Computed properties of Ni5Co5Cu (Cm)

This crystal was modelled from Ni5Cu6 (C2/m) by replacing 83.3% of the Cu by Co in an ordered pattern.

Structure relaxed by PBEsol in our DFT code. Also run on that structure: the hybrid HSE06 (our DFT code). Relaxed separately: the machine-learned potential MACE-MPA-0.

Computing times, on virtual CPUs of a shared AMD EPYC server
Method | k-points | One run
PBEsol (our DFT code) | 10×6×10 | 2.5 min on 4 CPUs
r2SCAN (VASP) | 10×6×10 | not given
HSE06 (our DFT code) | 10×6×10 | 6.6 min on 16 CPUs
MACE-MPA-0 | n/a | under 1 s on 1 CPU
One run is the wall time to compute the 11-atom cell from scratch, at fixed geometry with those k-points, plus any analysis of its bands, orbitals and charges, which differs between methods.

HSE06 tends to make a metal's bands too wide and its moments too large, so a GGA is often nearer to measurement. The density of states is a broadened average over interpolated bands, and can be 20% or more from the value at the Fermi level itself. Bulk Ni5Co5Cu was computed with parallel spins. At its relaxed geometry under PBEsol, one antiparallel start ends about 55 meV per magnetic atom higher, and no other order was tried.

Property | PBEsol | HSE06 | MACE-MPA-0
Formation energy (eV/atom) | 0.026 | n/a | 0.026
Spin moment per atom (μB) | 1.03 | 1.22 | n/a
Volume per atom (Å³) | 10.47 | n/a | 11.04
Bulk modulus (GPa) | n/a | n/a | 207
Density of states within 0.4 eV of E_F (states/eV per atom) | 1.11 | 0.29 | n/a

It has no band gap in PBEsol, and the states at the Fermi level are mainly Co d and Ni d. It has none in HSE06 either.

At 0 K, MACE-MPA-0 finds no imaginary vibration in a supercell of 22 atoms. In PBEsol it is unstable against its elements.

data_Ni5Co5Cu
_symmetry_space_group_name_H-M 'Cm'
_symmetry_Int_Tables_number 8
_cell_length_a 12.519
_cell_length_b 3.472
_cell_length_c 5.503
_cell_angle_alpha 90
_cell_angle_beta 105.52
_cell_angle_gamma 90
loop_
_atom_site_label
_atom_site_fract_x
_atom_site_fract_y
_atom_site_fract_z
Ni1 0.9993 0 0.0024
Ni2 0.7283 0 0.637
Ni3 0.2733 0 0.362
Ni4 0.6359 0 0.1858
Ni5 0.3638 0 0.8207
Co1 0.908 0 0.5355
Co2 0.09 0 0.4556
Co3 0.8151 0 0.0883
Co4 0.1855 0 0.9101
Cu1 0.5457 0 0.7298
Co5 0.455 0 0.2728